Trigonal CrCoO3 from first principles

CrCoO3 was modelled from CrFeO3 (R3c; itself made from Fe2O3 by substitution) by replacing Fe by Co.

Method
VASP relaxed the cell in PBE, with PBE PAW potentials (O, Cr_pv, Co), a 520 eV cutoff, Gaussian smearing of 0.02 eV. A copy was also relaxed with the machine-learned potential PET-OMat-S.

Computing times, on virtual CPUs of a shared server
Method | k-points | One run
PBE (VASP) | 6×6×6 | 3.5 min on 2 CPUs
PET-OMat-S | n/a | under 1 s on 1 CPU
One run is the wall time to compute the 10-atom cell from scratch, at fixed geometry with those k-points, plus any analysis of its bands, orbitals and charges, which differs between methods.

Bulk CrCoO3 was computed with one antiparallel order, which can lower its symmetry. At its relaxed geometry under PBE, the parallel order ends about 50 meV per magnetic atom lower, so the moment, gap and stability given are not the ground state's.

Structure
data_CrCoO3
_symmetry_space_group_name_H-M 'R3c'
_symmetry_Int_Tables_number 161
_cell_length_a 4.885
_cell_length_b 4.885
_cell_length_c 13.431
_cell_angle_alpha 90
_cell_angle_beta 90
_cell_angle_gamma 120
loop_
_atom_site_label
_atom_site_fract_x
_atom_site_fract_y
_atom_site_fract_z
O1 0.3591 0.029 0.0834
Cr1 0 0 0.3475
Co1 0 0 0.1524

Cr has 6 O at 1.95 to 1.99 Å; Co has 6 O at 1.93 to 1.99 Å.

Properties
Band gap (eV): PBE gives 0.34
Formation energy (eV/atom): PBE gives −1.505
Volume per atom (Å³): PBE gives 9.25, PET-OMat-S gives 9.43
Bulk modulus (GPa): PET-OMat-S gives 193
Harmonic-mean hole mass (m_e): PBE gives 3.50

In PBE the gap is indirect; the valence edge is mainly Cr d and Co d; the conduction edge is mainly Co d.

Stability
At 0 K, PET-OMat-S finds no imaginary vibration in a supercell of 80 atoms.